Relaxed structures: Mg6SeTe5

Shear strain was applied to Mg6SeTe5 between [1-100] and [0001]. The strain is the decrease of the right angle between them, in hundredths of a radian. Indices refer to the conventional cell of the ordered crystal (P3m1). Only the atoms relaxed in the strained cells.

Mg6SeTe5 (P3m1), +1.8% shear strain between [1-100] and [0001], relaxed in PBE (VASP):
{"group": "Cm", "cell": {"a": 7.879, "b": 4.549, "c": 22.18, "beta": 91.03}, "sites": [["Mg", "2a", 0.0009, 0, 0.1675], ["Mg", "2a", 0.0018, 0, 0.8259], ["Mg", "2a", 0.3338, 0, 0.3383], ["Mg", "2a", 0.3343, 0, 0.9968], ["Mg", "2a", 0.3346, 0, 0.6553], ["Mg", "2a", 0.4994, 0.5, 0.5096], ["Se", "2a", 0.0003, 0, 0.6263], ["Te", "2a", 0.3311, 0, 0.4656], ["Te", "2a", 0.3325, 0, 0.124], ["Te", "2a", 0.3334, 0, 0.7826], ["Te", "2a", 0.4987, 0.5, 0.2948], ["Te", "2a", 0.4992, 0.5, 0.9532]]}

Mg6SeTe5 (P3m1), +3.6% shear strain between [1-100] and [0001], relaxed in PBE (VASP):
{"group": "Cm", "cell": {"a": 7.88, "b": 4.549, "c": 22.183, "beta": 92.06}, "sites": [["Mg", "2a", 0.002, 0, 0.1676], ["Mg", "2a", 0.0037, 0, 0.826], ["Mg", "2a", 0.3342, 0, 0.3383], ["Mg", "2a", 0.3351, 0, 0.9968], ["Mg", "2a", 0.3359, 0, 0.6553], ["Mg", "2a", 0.4989, 0.5, 0.5096], ["Se", "2a", 0.0004, 0, 0.6263], ["Te", "2a", 0.3289, 0, 0.4655], ["Te", "2a", 0.3318, 0, 0.124], ["Te", "2a", 0.3336, 0, 0.7826], ["Te", "2a", 0.4973, 0.5, 0.2948], ["Te", "2a", 0.4982, 0.5, 0.9532]]}

Mg6SeTe5 (P3m1), +5.4% shear strain between [1-100] and [0001], relaxed in PBE (VASP):
{"group": "Cm", "cell": {"a": 7.882, "b": 4.549, "c": 22.187, "beta": 93.09}, "sites": [["Mg", "2a", 0.003, 0, 0.1676], ["Mg", "2a", 0.0066, 0, 0.826], ["Mg", "2a", 0.3335, 0, 0.3384], ["Mg", "2a", 0.3362, 0, 0.9968], ["Mg", "2a", 0.3373, 0, 0.6554], ["Mg", "2a", 0.4981, 0.5, 0.5096], ["Se", "2a", 0.0007, 0, 0.6263], ["Te", "2a", 0.3264, 0, 0.4655], ["Te", "2a", 0.3312, 0, 0.124], ["Te", "2a", 0.3348, 0, 0.7826], ["Te", "2a", 0.4948, 0.5, 0.2947], ["Te", "2a", 0.4974, 0.5, 0.9532]]}
